Magnetic moments of Ag2MnSiO5 (P4/nmm)

The starting structure is that of Li2TiGeO5 (P4/nmm), with Ti replaced by Mn, Ge replaced by Si, and Li replaced by Ag.

VASP relaxed the atoms and the lattice in PBE+U, with PBE PAW potentials (O, Si, Mn_pv, Ag), a 520 eV cutoff, Gaussian smearing of 0.05 eV, U = 3.9 eV on Mn d and 4×4×4 k-points along the computed cell's own vectors. r2SCAN was run once at that geometry, with no U, from the same starting spins. The spins are collinear and spin–orbit coupling is left out, so no moment has an orbital part. An atom's moment is the part within a sphere round it, so the atoms' moments needn't add up to the cell's. In a test, such moments on V to Ni lay typically 0.2 to 0.4 μB from measured ordered moments. In a test, a search of spin orders like the one below ended with antiparallel spins for three in four known antiferromagnets, and with parallel ones for seven in eight ferromagnets.

Computing times, on virtual CPUs of a shared Intel Xeon server
Method | k-points | Work | Runs | Total CPU time
PBE+U (VASP) | 4×4×4 | 1 cell of 18 atoms, relaxed | 5 | 52 min
r2SCAN (VASP) | 4×4×4 | 1 cell of 18 atoms, fixed geometry | 1 | 24 min
A total includes any relaxation, mostly from another method's geometry, and further runs for band edges, spin states, other properties or references, whose cells and meshes can differ.

A machine-learned potential finds that the relaxed structure, once disturbed, distorts and gains about 38 meV per atom or more. The atoms moved far, or the cell changed much in shape, as it relaxed. So its bonds may not be those of the starting structure. In a metal, r2SCAN tends to overstate moments. The PBE+U formation energy is against the pure elements, each relaxed by the same method but with no U on Mn. It includes the fitted corrections of Wang et al. (2021) that the Materials Project uses: −0.687 eV for each O and −1.668 eV for each Mn. In a test on known compounds, such values lay typically 0.05 eV per atom from measured enthalpies, and over 0.18 in one case of ten. It doesn't show whether the crystal is stable against other compounds.

The crystal is tetragonal, P4/nmm (No. 129, origin choice 1), with a = 6.488 Å, c = 5.425 Å. These and the sites are of the conventional cell, and the computed one has 18 atoms.

Element | Site | Position | Spin moment in PBE+U (μB) | Spin moment in r2SCAN (μB)
O | 8i | 0, 0.2082, 0.1726 | −0.08 | −0.05
O | 2c | 1/2, 0, 0.3217 | −0.32 | −0.30
Si | 2a | 0, 0, 0 | 0.02 | 0.02
Mn | 2c | 0, 1/2, 0.0630 | 3.94 | 3.73
Ag | 4e | 1/4, 1/4, 1/2 | −0.20 | −0.18

Net spin moment of the 18-atom cell: PBE+U gives 6.01 μB, r2SCAN gives 6.00 μB
Formation energy: PBE+U gives −1.670 eV/atom
Volume: PBE+U gives 12.68 Å³ per atom

In PBE+U the state given has parallel spins, and no gap or one of under 0.1 eV. Its spins started with sizes of 5 μB on Mn. The crystal was first relaxed from a start with parallel spins, and one other pattern of signs was then tried at that geometry. The first state is the one given. The other had antiparallel spins that cancel, and lay 56 meV per atom of Mn above it. An order that wasn't tried may lie lower. The relaxation kept the symmetry of the atoms and their starting spins. Any distortions of under 0.02 Å were then averaged out.